Crystal record: GeSn2Zn3O6 (P4mm)

GeSn2Zn3O6 was modelled from CdSn2Zn3O6 (P4mm; itself made from SnO by substitution) by replacing Cd by Ge.

Method
Structure relaxed by r2SCAN+rVV10 in the program VASP. Also run on that structure: the hybrid HSE06 (VASP). Relaxed separately: rev-vdW-DF2 (VASP).

Computing times, on virtual CPUs of a shared Intel Xeon server
Method | k-points | One run
r2SCAN+rVV10 (VASP) | 8×8×3 | 4 min on 6 CPUs
rev-vdW-DF2 (VASP) | 8×8×3 | 2.6 min on 4 CPUs
HSE06 (VASP) | 8×8×4 | 47 min on 16 CPUs
One run is the wall time to compute the 12-atom cell from scratch, at fixed geometry with those k-points, plus any analysis of its bands, orbitals and charges, which differs between methods. HSE06 (VASP) takes its exact exchange from every second k-point along each axis.

A machine-learned potential finds that this structure, once disturbed, distorts and gains at least 109 meV per atom.

Structure
The crystal is tetragonal, P4mm (No. 99), with a = 3.813 Å, c = 12.076 Å. Its sites are O 2c (0, 1/2, 0.9994), 2c (0, 1/2, 0.3771), 2c (0, 1/2, 0.6291); Zn 1a (0, 0, 0.0408), 1a (0, 0, 0.4296), 1b (1/2, 1/2, 0.5844); Ge 1b (1/2, 1/2, 0.9244); Sn 1b (1/2, 1/2, 0.2831), 1a (0, 0, 0.7265). Zn has 4 O at 1.97 to 2.01 Å; Sn has 4 O at 2.22 to 2.24 Å; Ge has 4 O at 2.11 Å.

Properties
Property | r2SCAN+rVV10 | HSE06 | rev-vdW-DF2
Band gap (eV) | 1.69 | 2.28 | 1.41
Formation energy (eV/atom) | −1.287 | n/a | −1.257
Volume per atom (Å³) | 14.63 | n/a | 15.22
Harmonic-mean electron mass (m_e) | 0.637 | n/a | 0.741
Harmonic-mean hole mass (m_e) | 0.87 | n/a | 0.87

In r2SCAN+rVV10 the gap is indirect; the valence edge is mainly O p and Zn d.